Relaxed structures: Ca2Ni3GaGe4

One point defect at a time was put into Ca2Ni3GaGe4: Ni vacancy (4-fold site); Ni vacancy (5-fold site); Ni-on-Ge antisite (site 2 of 3). The perfect cell has 30 atoms. Its lattice was held, and the atoms relaxed.

Ca2Ni3GaGe4 (P-4m2), relaxed in r2SCAN:
{"group": "P-4m2", "cell": {"a": 4.067, "c": 10.106}, "sites": [["Ca", "2g", 0, 0.5, 0.7427], ["Ga", "1b", 0.5, 0.5, 0], ["Ge", "1c", 0.5, 0.5, 0.5], ["Ge", "1d", 0, 0, 0.5], ["Ge", "2g", 0, 0.5, 0.1466], ["Ni", "1a", 0, 0, 0], ["Ni", "2g", 0, 0.5, 0.3788]]}

Ca2Ni3GaGe4 (P-4m2), relaxed in PBEsol:
{"group": "P-4m2", "cell": {"a": 4.038, "c": 10.086}, "sites": [["Ca", "2g", 0, 0.5, 0.7431], ["Ga", "1b", 0.5, 0.5, 0], ["Ge", "1c", 0.5, 0.5, 0.5], ["Ge", "1d", 0, 0, 0.5], ["Ge", "2g", 0, 0.5, 0.1471], ["Ni", "1a", 0, 0, 0], ["Ni", "2g", 0, 0.5, 0.3777]]}

Ca2Ni3GaGe4 (P-4m2), relaxed in r2SCAN+rVV10:
{"group": "P-4m2", "cell": {"a": 4.05, "c": 10.079}, "sites": [["Ca", "2g", 0, 0.5, 0.7427], ["Ga", "1b", 0.5, 0.5, 0], ["Ge", "1c", 0.5, 0.5, 0.5], ["Ge", "1d", 0, 0, 0.5], ["Ge", "2g", 0, 0.5, 0.1467], ["Ni", "1a", 0, 0, 0], ["Ni", "2g", 0, 0.5, 0.3784]]}

A neutral Ni vacancy (4-fold site) in Ca2Ni3GaGe4 (P-4m2), 30-atom cell, relaxed in r2SCAN:
{"group": "C222", "cell": {"a": 5.752, "b": 17.255, "c": 10.106}, "sites": [["Ca", "4k", 0.25, 0.25, 0.7374], ["Ca", "8l", 0.2426, 0.0818, 0.2537], ["Ga", "2b", 0, 0.5, 0], ["Ga", "4g", 0, 0.1679, 0], ["Ge", "2c", 0, 0.5, 0.5], ["Ge", "2d", 0, 0, 0.5], ["Ge", "4h", 0, 0.1646, 0.5], ["Ge", "4h", 0, 0.3356, 0.5], ["Ge", "4k", 0.25, 0.25, 0.151], ["Ge", "8l", 0.2293, 0.4092, 0.8555], ["Ni", "4g", 0, 0.3247, 0], ["Ni", "4k", 0.25, 0.25, 0.3831], ["Ni", "8l", 0.2492, 0.4177, 0.6247]]}

A neutral Ni vacancy (4-fold site) in Ca2Ni3GaGe4 (P-4m2), 30-atom cell, relaxed in PBEsol:
{"group": "C222", "cell": {"a": 5.71, "b": 17.13, "c": 10.086}, "sites": [["Ca", "4k", 0.25, 0.25, 0.7376], ["Ca", "8l", 0.243, 0.0818, 0.2537], ["Ga", "2b", 0, 0.5, 0], ["Ga", "4g", 0, 0.1685, 0], ["Ge", "2c", 0, 0.5, 0.5], ["Ge", "2d", 0, 0, 0.5], ["Ge", "4h", 0, 0.1646, 0.5], ["Ge", "4h", 0, 0.3356, 0.5], ["Ge", "4k", 0.25, 0.25, 0.1524], ["Ge", "8l", 0.2298, 0.4093, 0.8554], ["Ni", "4g", 0, 0.3246, 0], ["Ni", "4k", 0.25, 0.25, 0.3824], ["Ni", "8l", 0.2494, 0.4179, 0.626]]}

A neutral Ni vacancy (4-fold site) in Ca2Ni3GaGe4 (P-4m2), 30-atom cell, relaxed in r2SCAN+rVV10:
{"group": "C222", "cell": {"a": 5.727, "b": 17.181, "c": 10.079}, "sites": [["Ca", "4k", 0.25, 0.25, 0.7376], ["Ca", "8l", 0.2429, 0.0818, 0.2536], ["Ga", "2b", 0, 0.5, 0], ["Ga", "4g", 0, 0.168, 0], ["Ge", "2c", 0, 0.5, 0.5], ["Ge", "2d", 0, 0, 0.5], ["Ge", "4h", 0, 0.1646, 0.5], ["Ge", "4h", 0, 0.3355, 0.5], ["Ge", "4k", 0.25, 0.25, 0.1511], ["Ge", "8l", 0.2304, 0.4096, 0.8556], ["Ni", "4g", 0, 0.3249, 0], ["Ni", "4k", 0.25, 0.25, 0.3827], ["Ni", "8l", 0.2493, 0.4178, 0.625]]}

A neutral Ni vacancy (5-fold site) in Ca2Ni3GaGe4 (P-4m2), 30-atom cell, relaxed in r2SCAN:
29
Lattice="4.067 4.067 0 -8.134 4.067 0 0 0 10.1057" pbc="T T T"
Ga -2.161 2.054 0.023
Ni -0.001 4.185 0.007
Ga -5.973 6.08 0.023
Ni -4.066 8.016 0.007
Ge -6.1 4.056 1.497
Ge -2.034 4.078 1.497
Ge 2.034 4.067 1.471
Ca 0 2.034 2.486
Ca -4.075 2.047 2.633
Ca -4.06 6.087 2.633
Ni -2.005 4.038 3.838
Ni -6.129 4.096 3.838
Ni 2.034 4.067 3.808
Ge -4.067 4.067 5.041
Ge -2.034 6.101 5.04
Ge -0.015 0.076 5.052
Ge -1.953 2.019 5.061
Ge 1.953 2.049 5.061
Ge 0.015 3.991 5.052
Ni 0.049 6.047 6.23
Ni -4.116 6.154 6.23
Ca -2.004 4.035 7.473
Ca -6.13 4.099 7.473
Ca 2.034 4.067 7.527
Ge -4.102 2.068 8.57
Ge -4.033 6.066 8.57
Ge 0 2.034 8.858
Ni -4.067 4.067 10.088
Ga -2.034 6.101 10.102

A neutral Ni vacancy (5-fold site) in Ca2Ni3GaGe4 (P-4m2), 30-atom cell, relaxed in PBEsol:
29
Lattice="4.0377 4.0377 0 -8.0754 4.0377 0 0 0 10.0864" pbc="T T T"
Ga -2.1 2.024 0.011
Ga -5.976 6.052 0.011
Ge -6.058 4.033 1.492
Ge -2.017 4.042 1.492
Ge 2.019 4.038 1.488
Ca 0 2.019 2.496
Ca -4.045 2.031 2.618
Ca -4.03 6.045 2.618
Ni -1.992 4.01 3.816
Ni 2.019 4.038 3.814
Ni -6.083 4.065 3.816
Ge -4.038 4.038 5.032
Ge -2.019 6.057 5.031
Ge -0.007 0.079 5.061
Ge -1.935 2.012 5.071
Ge 1.935 2.025 5.071
Ge 0.007 3.958 5.061
Ni 0.046 6.007 6.235
Ni -4.084 6.106 6.235
Ca -2.002 4.022 7.47
Ca 2.019 4.038 7.51
Ca -6.073 4.053 7.47
Ge -4.061 2.048 8.562
Ge -4.014 6.028 8.562
Ge 0 2.019 8.735
Ni -4.038 4.038 10.075
Ni 0.008 4.118 10.083
Ga -2.019 6.057 10.084
Ni -4.045 7.995 10.083

A neutral Ni vacancy (5-fold site) in Ca2Ni3GaGe4 (P-4m2), 30-atom cell, relaxed in r2SCAN+rVV10:
29
Lattice="4.0497 4.0497 0 -8.0993 4.0497 0 0 0 10.079" pbc="T T T"
Ga -2.134 2.041 0.019
Ni 0.001 4.155 0.004
Ga -5.965 6.059 0.019
Ni -4.051 7.994 0.004
Ge -6.073 4.04 1.491
Ge 2.025 4.05 1.473
Ge -2.027 4.059 1.491
Ca 0 2.025 2.485
Ca -4.056 2.036 2.625
Ca -4.043 6.063 2.625
Ni -1.998 4.022 3.824
Ni 2.025 4.05 3.803
Ni -6.102 4.078 3.824
Ge -0.012 0.081 5.045
Ge -4.05 4.05 5.029
Ge 0.012 3.968 5.045
Ge -2.025 6.074 5.028
Ge -1.939 2.013 5.055
Ge 1.939 2.037 5.055
Ni 0.05 6.02 6.217
Ni -4.1 6.129 6.217
Ca -1.999 4.022 7.456
Ca 2.025 4.05 7.505
Ca -6.101 4.077 7.456
Ge -4.08 2.057 8.551
Ge -4.019 6.042 8.551
Ge 0 2.025 8.797
Ni -4.05 4.05 10.063
Ga -2.025 6.074 10.075

A neutral Ni-on-Ge antisite (site 2 of 3) in Ca2Ni3GaGe4 (P-4m2), 30-atom cell, relaxed in r2SCAN:
{"group": "C222", "cell": {"a": 5.752, "b": 17.255, "c": 10.106}, "sites": [["Ca", "4k", 0.25, 0.25, 0.737], ["Ca", "8l", 0.2484, 0.4175, 0.2565], ["Ga", "2b", 0, 0.5, 0], ["Ga", "4g", 0, 0.1702, 0], ["Ge", "2c", 0, 0.5, 0.5], ["Ge", "4h", 0, 0.1575, 0.5], ["Ge", "4h", 0, 0.3353, 0.5], ["Ge", "4k", 0.25, 0.25, 0.1534], ["Ge", "8l", 0.2499, 0.4154, 0.8554], ["Ni", "2a", 0, 0, 0], ["Ni", "2d", 0, 0, 0.5], ["Ni", "4g", 0, 0.3297, 0], ["Ni", "4k", 0.25, 0.25, 0.3869], ["Ni", "8l", 0.2481, 0.4191, 0.6245]]}

A neutral Ni-on-Ge antisite (site 2 of 3) in Ca2Ni3GaGe4 (P-4m2), 30-atom cell, relaxed in PBEsol:
{"group": "C222", "cell": {"a": 5.71, "b": 17.13, "c": 10.086}, "sites": [["Ca", "4k", 0.25, 0.25, 0.7374], ["Ca", "8l", 0.2492, 0.4177, 0.2564], ["Ga", "2b", 0, 0.5, 0], ["Ga", "4g", 0, 0.1703, 0], ["Ge", "2c", 0, 0.5, 0.5], ["Ge", "4h", 0, 0.1578, 0.5], ["Ge", "4h", 0, 0.3351, 0.5], ["Ge", "4k", 0.25, 0.25, 0.1541], ["Ge", "8l", 0.2496, 0.4153, 0.8551], ["Ni", "2a", 0, 0, 0], ["Ni", "2d", 0, 0, 0.5], ["Ni", "4g", 0, 0.3299, 0], ["Ni", "4k", 0.25, 0.25, 0.3858], ["Ni", "8l", 0.2478, 0.419, 0.6256]]}

A neutral Ni-on-Ge antisite (site 2 of 3) in Ca2Ni3GaGe4 (P-4m2), 30-atom cell, relaxed in r2SCAN+rVV10:
{"group": "C222", "cell": {"a": 5.727, "b": 17.181, "c": 10.079}, "sites": [["Ca", "4k", 0.25, 0.25, 0.737], ["Ca", "8l", 0.2485, 0.4175, 0.2565], ["Ga", "2b", 0, 0.5, 0], ["Ga", "4g", 0, 0.1702, 0], ["Ge", "2c", 0, 0.5, 0.5], ["Ge", "4h", 0, 0.1577, 0.5], ["Ge", "4h", 0, 0.3353, 0.5], ["Ge", "4k", 0.25, 0.25, 0.1535], ["Ge", "8l", 0.2498, 0.4154, 0.8553], ["Ni", "2a", 0, 0, 0], ["Ni", "2d", 0, 0, 0.5], ["Ni", "4g", 0, 0.3299, 0], ["Ni", "4k", 0.25, 0.25, 0.3866], ["Ni", "8l", 0.2484, 0.4191, 0.6248]]}
